Relaxed structures: PdSnSe4

The crystal structure of PdSnSe4 was changed from C2/m to P-1 or P21/c. The composition was held, and the atoms and the lattice relaxed within each structure's symmetry.

PdSnSe4 (C2/m), started as C2/m, relaxed in rVV10 (our DFT code):
{"group": "C2/m", "cell": {"a": 11.549, "b": 3.881, "c": 6.635, "beta": 101.07}, "sites": [["Pd", "2a", 0, 0, 0], ["Se", "4i", 0.125, 0.5, 0.8962], ["Se", "4i", 0.1357, 0, 0.3575], ["Sn", "2d", 0, 0.5, 0.5]]}

PdSnSe4 (C2/m), started as C2/m, relaxed in LDA (VASP):
{"group": "C2/m", "cell": {"a": 11.073, "b": 3.771, "c": 6.436, "beta": 101.3}, "sites": [["Pd", "2a", 0, 0, 0], ["Se", "4i", 0.1266, 0.5, 0.8996], ["Se", "4i", 0.1383, 0, 0.3567], ["Sn", "2d", 0, 0.5, 0.5]]}

PdSnSe4 (C2/m), started as C2/m, relaxed in SCAN+rVV10 (VASP):
{"group": "C2/m", "cell": {"a": 11.664, "b": 3.784, "c": 6.482, "beta": 100.49}, "sites": [["Pd", "2a", 0, 0, 0], ["Se", "4i", 0.1206, 0.5, 0.8945], ["Se", "4i", 0.131, 0, 0.3552], ["Sn", "2d", 0, 0.5, 0.5]]}

PdSnSe4 (C2/m), started as C2/m, relaxed in rev-vdW-DF2 (CP2K):
{"group": "C2/m", "cell": {"a": 11.584, "b": 3.856, "c": 6.598, "beta": 101.05}, "sites": [["Pd", "2a", 0, 0, 0], ["Se", "4i", 0.1239, 0.5, 0.898], ["Se", "4i", 0.1349, 0, 0.3559], ["Sn", "2d", 0, 0.5, 0.5]]}

PdSnSe4 (P21/c), relaxed in rVV10 (our DFT code):
{"group": "P2_1/c", "cell": {"a": 6.537, "b": 6.539, "c": 7.071, "beta": 90.52}, "sites": [["Pd", "2a", 0, 0, 0], ["Se", "4e", 0.0681, 0.6252, 0.8851], ["Se", "4e", 0.3655, 0.0781, 0.8974], ["Sn", "2d", 0.5, 0, 0.5]]}

PdSnSe4 (P21/c), relaxed in LDA (VASP):
{"group": "P2_1/c", "cell": {"a": 6.423, "b": 6.296, "c": 6.714, "beta": 91.69}, "sites": [["Pd", "2a", 0, 0, 0], ["Se", "4e", 0.0698, 0.6256, 0.8797], ["Se", "4e", 0.3595, 0.0775, 0.8969], ["Sn", "2d", 0.5, 0, 0.5]]}

PdSnSe4 (P21/c), relaxed in SCAN+rVV10 (VASP):
{"group": "P2_1/c", "cell": {"a": 6.26, "b": 6.288, "c": 7.277, "beta": 91.84}, "sites": [["Pd", "2a", 0, 0, 0], ["Se", "4e", 0.0686, 0.6273, 0.1103], ["Se", "4e", 0.3706, 0.072, 0.1088], ["Sn", "2d", 0.5, 0, 0.5]]}

PdSnSe4 (P21/c), relaxed in rev-vdW-DF2 (CP2K) (doubtful: it relaxed to a cell whose proportions differ from the given one's by over 8%):
{"group": "P2_1/c", "cell": {"a": 6.669, "b": 6.516, "c": 6.826, "beta": 91.68}, "sites": [["Pd", "2a", 0, 0, 0], ["Se", "4e", 0.0696, 0.6252, 0.8808], ["Se", "4e", 0.3594, 0.078, 0.9028], ["Sn", "2d", 0.5, 0, 0.5]]}
